Relaxed structures: NbFe2

In NbFe2, every Fe atom was replaced by Cr, Mn or Co. Each began in the structure of NbFe2, and the atoms and the lattice relaxed within its symmetry.

NbCr2 (P63/mmc), relaxed in PBE (Quantum ESPRESSO):
{"group": "P6_3/mmc", "cell": {"a": 4.9, "c": 8.066}, "sites": [["Cr", "2a", 0, 0, 0], ["Cr", "6h", 0.1697, 0.3394, 0.75], ["Nb", "4f", "1/3", "2/3", 0.0594]]}

NbMn2 (P63/mmc), spin-polarized, relaxed in PBE (Quantum ESPRESSO):
{"group": "P6_3/mmc", "cell": {"a": 4.807, "c": 7.893}, "sites": [["Mn", "2a", 0, 0, 0], ["Mn", "6h", 0.1714, 0.3428, 0.75], ["Nb", "4f", "1/3", "2/3", 0.0627]]}

NbMn2 (P63/mmc), spin-polarized, relaxed in PBEsol (VASP) (doubtful):
{"group": "P6_3/mmc", "cell": {"a": 4.755, "c": 7.799}, "sites": [["Mn", "2a", 0, 0, 0], ["Mn", "6h", 0.1714, 0.3427, 0.75], ["Nb", "4f", "1/3", "2/3", 0.0621]]}

NbCo2 (P63/mmc), spin-polarized, relaxed in PBE (Quantum ESPRESSO):
{"group": "P6_3/mmc", "cell": {"a": 4.784, "c": 7.729}, "sites": [["Co", "2a", 0, 0, 0], ["Co", "6h", 0.1692, 0.3383, 0.75], ["Nb", "4f", "1/3", "2/3", 0.063]]}
